Relaxed structures: Al3Ni2

One point defect at a time was put into Al3Ni2: Al vacancy (6-fold site); Ni vacancy. The perfect cell has 30 atoms. Its lattice was held, and the atoms relaxed.

A neutral Al vacancy (6-fold site) in Al3Ni2 (P-3m1), 30-atom cell, relaxed in PBEsol (VASP):
{"group": "P-31m", "cell": {"a": 6.934, "c": 9.722}, "sites": [["Al", "1b", 0, 0, 0.5], ["Al", "2c", "1/3", "2/3", 0], ["Al", "2d", "1/3", "2/3", 0.5], ["Al", "6k", 0, 0.3328, 0.8259], ["Al", "6k", 0, 0.3339, 0.3232], ["Ni", "6k", 0, 0.3241, 0.0735], ["Ni", "6k", 0, 0.3332, 0.5727]]}

A neutral Ni vacancy in Al3Ni2 (P-3m1), 30-atom cell, relaxed in PBEsol (VASP):
{"group": "P31m", "cell": {"a": 6.934, "c": 9.722}, "sites": [["Al", "1a", 0, 0, 0.1683], ["Al", "1a", 0, 0, 0.6762], ["Al", "2b", "1/3", "2/3", 0.1771], ["Al", "2b", "1/3", "2/3", 0.6749], ["Al", "3c", 0, 0.3221, 0.0019], ["Al", "3c", 0, 0.3336, 0.4991], ["Al", "3c", 0, 0.6586, 0.8245], ["Al", "3c", 0, 0.6697, 0.3237], ["Ni", "1a", 0, 0, 0.4258], ["Ni", "2b", "1/3", "2/3", 0.4273], ["Ni", "2b", "1/3", "2/3", 0.9275], ["Ni", "3c", 0, 0.6612, 0.0729], ["Ni", "3c", 0, 0.6679, 0.5742]]}
